Relaxed structures: ZrPdNi2Si4

Biaxial strain was applied to ZrPdNi2Si4 in the (001) plane. Positive strain is tensile. Indices refer to the conventional cell of the ordered crystal (Pm). The atoms and the rest of the lattice relaxed, so that the only stress is the imposed one.

ZrPdNi2Si4 (Pm), relaxed in r2SCAN (VASP):
{"group": "Pm", "cell": {"a": 5.455, "b": 3.592, "c": 11.733, "beta": 96.62}, "sites": [["Ni", "1a", 0.4609, 0, 0.3587], ["Ni", "1a", 0.5847, 0, 0.8192], ["Ni", "1a", 0.9906, 0, 0.4213], ["Ni", "1b", 0.0155, 0.5, 0.5889], ["Pd", "1b", 0.5281, 0.5, 0.648], ["Pd", "1b", 0.895, 0.5, 0.1227], ["Si", "1a", 0.0927, 0, 0.2386], ["Si", "1a", 0.1975, 0, 0.7018], ["Si", "1a", 0.6341, 0, 0.0188], ["Si", "1a", 0.6941, 0, 0.5389], ["Si", "1b", 0.2957, 0.5, 0.4517], ["Si", "1b", 0.4338, 0.5, 0.8946], ["Si", "1b", 0.7704, 0.5, 0.326], ["Si", "1b", 0.9049, 0.5, 0.7787], ["Zr", "1a", 0.1008, 0, 0.9439], ["Zr", "1b", 0.4011, 0.5, 0.1482]]}

ZrPdNi2Si4 (Pm), +1.5% biaxial strain in the (001) plane, relaxed in PBEsol (VASP):
{"group": "Pm", "cell": {"a": 5.521, "b": 3.674, "c": 11.173, "beta": 96.85}, "sites": [["Ni", "1a", 0.0022, 0, 0.424], ["Ni", "1a", 0.4662, 0, 0.3574], ["Ni", "1a", 0.5837, 0, 0.8177], ["Ni", "1b", 0.0071, 0.5, 0.5829], ["Pd", "1b", 0.5185, 0.5, 0.6474], ["Pd", "1b", 0.8932, 0.5, 0.1194], ["Si", "1a", 0.0944, 0, 0.2316], ["Si", "1a", 0.189, 0, 0.6958], ["Si", "1a", 0.6328, 0, 0.0257], ["Si", "1a", 0.6992, 0, 0.5448], ["Si", "1b", 0.2955, 0.5, 0.4405], ["Si", "1b", 0.4297, 0.5, 0.8929], ["Si", "1b", 0.7815, 0.5, 0.3349], ["Si", "1b", 0.8996, 0.5, 0.782], ["Zr", "1a", 0.1038, 0, 0.9476], ["Zr", "1b", 0.4038, 0.5, 0.1556]]}

ZrPdNi2Si4 (Pm), +1.5% biaxial strain in the (001) plane, relaxed in r2SCAN (VASP):
{"group": "Pm", "cell": {"a": 5.536, "b": 3.646, "c": 11.487, "beta": 96.72}, "sites": [["Ni", "1a", 0.4603, 0, 0.3589], ["Ni", "1a", 0.5794, 0, 0.819], ["Ni", "1a", 0.9939, 0, 0.4216], ["Ni", "1b", 0.0147, 0.5, 0.5862], ["Pd", "1b", 0.5275, 0.5, 0.6481], ["Pd", "1b", 0.8946, 0.5, 0.1219], ["Si", "1a", 0.0942, 0, 0.2353], ["Si", "1a", 0.1929, 0, 0.699], ["Si", "1a", 0.6328, 0, 0.0218], ["Si", "1a", 0.6972, 0, 0.5405], ["Si", "1b", 0.2955, 0.5, 0.4478], ["Si", "1b", 0.4336, 0.5, 0.8953], ["Si", "1b", 0.7756, 0.5, 0.3294], ["Si", "1b", 0.9045, 0.5, 0.7789], ["Zr", "1a", 0.101, 0, 0.9447], ["Zr", "1b", 0.4021, 0.5, 0.1516]]}

ZrPdNi2Si4 (Pm), +3% biaxial strain in the (001) plane, relaxed in PBEsol (VASP):
{"group": "Pm", "cell": {"a": 5.603, "b": 3.729, "c": 10.896, "beta": 97.28}, "sites": [["Ni", "1a", 0.0106, 0, 0.4272], ["Ni", "1a", 0.4687, 0, 0.3599], ["Ni", "1a", 0.5786, 0, 0.8149], ["Ni", "1b", 0.0006, 0.5, 0.5789], ["Pd", "1b", 0.5116, 0.5, 0.6429], ["Pd", "1b", 0.8939, 0.5, 0.1189], ["Si", "1a", 0.0969, 0, 0.2295], ["Si", "1a", 0.1829, 0, 0.6922], ["Si", "1a", 0.634, 0, 0.0288], ["Si", "1a", 0.7061, 0, 0.5497], ["Si", "1b", 0.2888, 0.5, 0.4316], ["Si", "1b", 0.4319, 0.5, 0.8938], ["Si", "1b", 0.7882, 0.5, 0.3411], ["Si", "1b", 0.8939, 0.5, 0.7818], ["Zr", "1a", 0.1061, 0, 0.948], ["Zr", "1b", 0.407, 0.5, 0.1609]]}

ZrPdNi2Si4 (Pm), +3% biaxial strain in the (001) plane, relaxed in r2SCAN (VASP):
{"group": "Pm", "cell": {"a": 5.618, "b": 3.7, "c": 11.193, "beta": 97.12}, "sites": [["Ni", "1a", 0.002, 0, 0.4233], ["Ni", "1a", 0.46, 0, 0.3598], ["Ni", "1a", 0.5719, 0, 0.8177], ["Ni", "1b", 0.0104, 0.5, 0.5815], ["Pd", "1b", 0.5251, 0.5, 0.646], ["Pd", "1b", 0.8937, 0.5, 0.121], ["Si", "1a", 0.0956, 0, 0.2318], ["Si", "1a", 0.1855, 0, 0.6955], ["Si", "1a", 0.6316, 0, 0.0256], ["Si", "1a", 0.7025, 0, 0.5427], ["Si", "1b", 0.2934, 0.5, 0.4406], ["Si", "1b", 0.4343, 0.5, 0.8969], ["Si", "1b", 0.7852, 0.5, 0.3359], ["Si", "1b", 0.9028, 0.5, 0.7785], ["Zr", "1a", 0.1016, 0, 0.9462], ["Zr", "1b", 0.4043, 0.5, 0.1572]]}

ZrPdNi2Si4 (Pm), +4.5% biaxial strain in the (001) plane, relaxed in PBEsol (VASP):
{"group": "Pm", "cell": {"a": 5.685, "b": 3.783, "c": 10.666, "beta": 97.63}, "sites": [["Ni", "1a", 0.0124, 0, 0.4297], ["Ni", "1a", 0.4717, 0, 0.3653], ["Ni", "1a", 0.5792, 0, 0.8114], ["Ni", "1b", 0.9954, 0.5, 0.5768], ["Pd", "1b", 0.5027, 0.5, 0.6381], ["Pd", "1b", 0.8954, 0.5, 0.119], ["Si", "1a", 0.1017, 0, 0.2286], ["Si", "1a", 0.1804, 0, 0.6879], ["Si", "1a", 0.638, 0, 0.0305], ["Si", "1a", 0.7148, 0, 0.5579], ["Si", "1b", 0.277, 0.5, 0.424], ["Si", "1b", 0.4361, 0.5, 0.8926], ["Si", "1b", 0.7878, 0.5, 0.3453], ["Si", "1b", 0.8877, 0.5, 0.7821], ["Zr", "1a", 0.1103, 0, 0.9476], ["Zr", "1b", 0.4094, 0.5, 0.163]]}

ZrPdNi2Si4 (Pm), +4.5% biaxial strain in the (001) plane, relaxed in r2SCAN (VASP):
{"group": "Pm", "cell": {"a": 5.7, "b": 3.753, "c": 10.916, "beta": 97.67}, "sites": [["Ni", "1a", 0.0127, 0, 0.4268], ["Ni", "1a", 0.4646, 0, 0.3639], ["Ni", "1a", 0.5634, 0, 0.8141], ["Ni", "1b", 0.0033, 0.5, 0.5772], ["Pd", "1b", 0.5184, 0.5, 0.6399], ["Pd", "1b", 0.8948, 0.5, 0.1214], ["Si", "1a", 0.1007, 0, 0.2303], ["Si", "1a", 0.1769, 0, 0.6916], ["Si", "1a", 0.6327, 0, 0.0279], ["Si", "1a", 0.7138, 0, 0.5483], ["Si", "1b", 0.2828, 0.5, 0.4298], ["Si", "1b", 0.4352, 0.5, 0.8977], ["Si", "1b", 0.792, 0.5, 0.3433], ["Si", "1b", 0.8965, 0.5, 0.7778], ["Zr", "1a", 0.1032, 0, 0.9471], ["Zr", "1b", 0.4091, 0.5, 0.1629]]}

ZrPdNi2Si4 (Pm), +4.5% biaxial strain in the (001) plane, other dimensions held, relaxed in PBEsol (VASP):
{"group": "Pm", "cell": {"a": 5.685, "b": 3.783, "c": 11.469, "beta": 96.9}, "sites": [["Ni", "1a", 0.4549, 0, 0.3601], ["Ni", "1a", 0.5702, 0, 0.8196], ["Ni", "1a", 0.9947, 0, 0.421], ["Ni", "1b", 0.0138, 0.5, 0.5834], ["Pd", "1b", 0.5297, 0.5, 0.6478], ["Pd", "1b", 0.8959, 0.5, 0.1212], ["Si", "1a", 0.0966, 0, 0.2304], ["Si", "1a", 0.1922, 0, 0.6951], ["Si", "1a", 0.6365, 0, 0.0268], ["Si", "1a", 0.6991, 0, 0.5427], ["Si", "1b", 0.2932, 0.5, 0.444], ["Si", "1b", 0.433, 0.5, 0.8961], ["Si", "1b", 0.7817, 0.5, 0.3321], ["Si", "1b", 0.902, 0.5, 0.7793], ["Zr", "1a", 0.1031, 0, 0.9452], ["Zr", "1b", 0.4034, 0.5, 0.1551]]}

ZrPdNi2Si4 (Pm), +4.5% biaxial strain in the (001) plane, other dimensions held, relaxed in r2SCAN (VASP):
{"group": "Pm", "cell": {"a": 5.7, "b": 3.753, "c": 11.74, "beta": 96.9}, "sites": [["Ni", "1a", 0.4505, 0, 0.3622], ["Ni", "1a", 0.5623, 0, 0.8204], ["Ni", "1a", 0.9866, 0, 0.4189], ["Ni", "1b", 0.0218, 0.5, 0.5863], ["Pd", "1b", 0.539, 0.5, 0.6478], ["Pd", "1b", 0.8982, 0.5, 0.1238], ["Si", "1a", 0.0975, 0, 0.2344], ["Si", "1a", 0.1934, 0, 0.6981], ["Si", "1a", 0.6352, 0, 0.0231], ["Si", "1a", 0.6979, 0, 0.5394], ["Si", "1b", 0.2931, 0.5, 0.4497], ["Si", "1b", 0.4362, 0.5, 0.8993], ["Si", "1b", 0.7775, 0.5, 0.3271], ["Si", "1b", 0.9089, 0.5, 0.7758], ["Zr", "1a", 0.0996, 0, 0.942], ["Zr", "1b", 0.4023, 0.5, 0.1515]]}
